Relaxed structures: Co2MnGa

In Co2MnGa, every Co atom was replaced by Ni or Pt. Each began in the structure of Co2MnGa, and the atoms and the lattice relaxed within its symmetry.

Pt2MnGa (Fm-3m), spin-polarized, unstable to distortion according to a learned potential, relaxed in PBEsol (our DFT code):
{"group": "Fm-3m", "cell": {"a": 6.134}, "sites": [["Ga", "4a", 0, 0, 0], ["Mn", "4b", 0, 0, 0.5], ["Pt", "8c", 0.25, 0.25, 0.25]]}

Pt2MnGa (Fm-3m), spin-polarized, unstable to distortion according to a learned potential, relaxed in PBE (VASP):
{"group": "Fm-3m", "cell": {"a": 6.221}, "sites": [["Ga", "4a", 0, 0, 0], ["Mn", "4b", 0, 0, 0.5], ["Pt", "8c", 0.25, 0.25, 0.25]]}

Pt2MnGa (Fm-3m), held on the lattice of Co2MnGa, spin-polarized, relaxed in PBEsol (our DFT code):
{"group": "Fm-3m", "cell": {"a": 5.633}, "sites": [["Ga", "4a", 0, 0, 0], ["Mn", "4b", 0, 0, 0.5], ["Pt", "8c", 0.25, 0.25, 0.25]]}

Pt2MnGa (Fm-3m), held on the lattice of Co2MnGa, spin-polarized, relaxed in r2SCAN (our DFT code):
{"group": "Fm-3m", "cell": {"a": 5.678}, "sites": [["Ga", "4a", 0, 0, 0], ["Mn", "4b", 0, 0, 0.5], ["Pt", "8c", 0.25, 0.25, 0.25]]}
